Relaxed structures: ZnSn2Bi

Films of ZnSn2Bi with (11-20) faces were cut to different thicknesses. Each has the bulk's composition, and bare surfaces. Indices refer to the conventional cell of the ordered crystal (R3m). The in-plane lattice was held at the bulk's, and all atoms relaxed.

ZnSn2Bi (R3m), relaxed in PBEsol (VASP):
{"group": "R3m", "cell": {"a": 4.362, "c": 19.259}, "sites": [["Bi", "3a", 0, 0, 0.1689], ["Sn", "3a", 0, 0, 0.4024], ["Sn", "3a", 0, 0, 0.6055], ["Zn", "3a", 0, 0, 0.0009]]}

The (11-20) surface of ZnSn2Bi (R3m), 4.4 Å film, relaxed in r2SCAN (VASP):
8
Lattice="6.9821 0.0052 0 -2.7653 7.0827 0 0 0 15.177" pbc="T T F"
Bi 3.069 3.001 5.958
Sn 4.424 0.25 6.085
Sn -0.594 6.057 7.289
Zn 5.288 3.612 7.476
Zn 6.67 0.071 7.701
Sn 0.788 2.516 7.888
Sn 3.042 3.791 9.091
Bi 1.686 6.542 9.219

The (11-20) surface of ZnSn2Bi (R3m), 4.4 Å film, relaxed in PBEsol (VASP):
8
Lattice="6.8945 -0.0117 0 -2.7478 7.0378 0 0 0 15.177" pbc="T T F"
Bi 2.812 3.094 5.99
Sn 4.487 0.526 6.215
Sn -0.573 5.87 7.048
Zn 5.277 3.307 7.303
Zn 3.904 6.826 7.874
Sn 0.801 2.351 8.129
Sn 3.113 4.045 8.962
Bi 1.438 6.613 9.187

The (11-20) surface of ZnSn2Bi (R3m), 6.5 Å film, relaxed in r2SCAN (VASP):
12
Lattice="6.9821 0.0052 0 -2.7653 7.0827 0 0 0 17.3539" pbc="T T F"
Sn 5.468 1.439 6.126
Bi 2.439 1.839 6.084
Zn -0.788 3.939 6.831
Sn -1.761 6.455 7.055
Zn 5.827 0.477 8.677
Sn 1.034 2.466 8.677
Sn 4.169 2.908 8.677
Bi 0.851 5.558 8.677
Sn -1.761 6.455 10.298
Zn -0.788 3.939 10.523
Sn 5.468 1.439 11.228
Bi 2.439 1.839 11.269

The (11-20) surface of ZnSn2Bi (R3m), 6.5 Å film, relaxed in PBEsol (VASP):
12
Lattice="6.8945 -0.0117 0 -2.7478 7.0378 0 0 0 17.3539" pbc="T T F"
Sn 5.444 1.409 6.137
Bi 2.424 1.842 6.128
Zn -0.72 3.911 6.83
Sn -1.781 6.405 7.079
Zn 5.642 0.436 8.677
Sn 0.922 2.357 8.677
Sn 4.076 2.985 8.677
Bi 0.847 5.503 8.677
Sn -1.781 6.405 10.275
Zn -0.72 3.911 10.524
Sn 5.444 1.409 11.217
Bi 2.424 1.842 11.226

The (11-20) surface of ZnSn2Bi (R3m), 8.7 Å film, relaxed in r2SCAN (VASP):
16
Lattice="6.9821 0.0052 0 -2.7653 7.0827 0 0 0 19.5309" pbc="T T F"
Bi 2.803 1.943 5.84
Sn -1.457 6.417 6.774
Sn 5.303 0.642 7.026
Zn 4.889 3.547 7.24
Sn 0.601 2.67 7.742
Bi 0.857 5.695 8.87
Zn 0.664 0.178 9.29
Sn 3.732 4.745 9.467
Sn 5.115 1.204 10.064
Zn -0.719 3.719 10.24
Bi 2.239 2.153 10.661
Sn -0.782 6.211 11.789
Zn 6.271 0.006 12.291
Sn 3.92 4.183 12.505
Sn -0.074 2.875 12.757
Bi 1.42 5.485 13.691

The (11-20) surface of ZnSn2Bi (R3m), 8.7 Å film, relaxed in PBEsol (VASP):
16
Lattice="6.8945 -0.0117 0 -2.7478 7.0378 0 0 0 19.5309" pbc="T T F"
Bi 2.835 1.933 5.866
Sn -1.45 6.382 6.741
Sn 5.262 0.548 7.067
Zn 4.831 3.474 7.322
Sn 0.621 2.656 7.725
Bi 0.743 5.684 8.911
Zn 0.637 0.185 9.269
Sn 3.632 4.744 9.467
Sn 5.005 1.225 10.064
Zn -0.737 3.704 10.262
Bi 2.117 2.166 10.62
Sn -0.753 6.175 11.806
Zn 3.457 6.992 12.209
Sn 3.888 4.067 12.464
Sn -0.076 2.863 12.79
Bi 1.461 5.452 13.665
